SrCoAsO6 (P312)

The starting structure is a calculated one from the Alexandria database (agm005094010).

Method
The geometry is from HSE06 (our DFT code, 420 eV cutoff) under symmetry constraints. Single-point runs followed with local-orbital PBEsol+U (SIESTA; U = 3.5 eV on Co 3d). Values from r2SCAN (our DFT code) follow a separate relaxation.

Computing times, on virtual CPUs of a shared AMD EPYC server
Method | k-points | One run
HSE06 (our DFT code) | 6×6×5 | 65 s on 4 CPUs
r2SCAN (our DFT code) | 6×6×5 | 70 s on 1 CPU
PBEsol+U (SIESTA) | 6×6×5 | not given
r2SCAN+rVV10 (our DFT code) | 6×6×5 | 59 s on 1 CPU
PBEsol+DMFT (w2dynamics) | 8×8×6 | not given
One run is the wall time to compute the 9-atom cell from scratch, at fixed geometry with those k-points, plus any analysis of its bands, orbitals and charges, which differs between methods. DMFT's k-points and times are for primitive cells, which can have fewer atoms, and one run covers its bands and all the iterations of its loop.

Bulk SrCoAsO6 was computed with parallel spins. At its relaxed geometry under PBEsol, the lower of two antiparallel starts ends within 15 meV per magnetic atom, so the true order is left open. That test may not hold for HSE06, which finds much larger moments.

Properties
Property | Method and value
Band gap (eV) | HSE06 gives 1.96, r2SCAN gives 0.18, PBEsol+U gives 0.43
Formation energy (eV/atom) | HSE06 gives −1.485, r2SCAN gives −1.686
Spin moment per atom (μB) | HSE06 gives 0.22, r2SCAN gives 0.22, PBEsol+U gives 0.22
Volume per atom (Å³) | HSE06 gives 12.28, r2SCAN gives 12.34
Harmonic-mean electron mass (m_e) | PBEsol+U gives 2.774

Dynamical mean-field theory (PBEsol+DMFT in w2dynamics; U = 8.1 eV and J = 0.88 eV on Co d; a static U of 2 eV on As p and 8 eV on O p) describes the paramagnet at 600 K. Such results depend on U and J, and a gap is typically 0.6 eV off. The paramagnet is an insulator, whose states are 62% Co d just below the gap and 77% just above. It has a gap of about 0.3 eV and unscreened d moments of up to 1.9 μB.

Stability
At 0 K, PBEsol in our DFT code finds no imaginary vibration at the zone centre.

Structure
The crystal is trigonal (P312). Its primitive cell in POSCAR format:
SrCoAsO6
1.0
4.8571 0 0
-2.4285 4.2064 0
0 0 5.4106
O Co As Sr
6 1 1 1
Direct
0.3908 0.0017 0.3089
0.9983 0.3891 0.3089
0.6109 0.6092 0.3089
0.9983 0.6092 0.6911
0.6109 0.0017 0.6911
0.3908 0.3891 0.6911
0.3333 0.6667 0.5
0.6667 0.3333 0.5
0 0 0

Sr has 6 O at 2.53 Å; Co has 6 O at 1.83 Å; As has 6 O at 1.82 Å.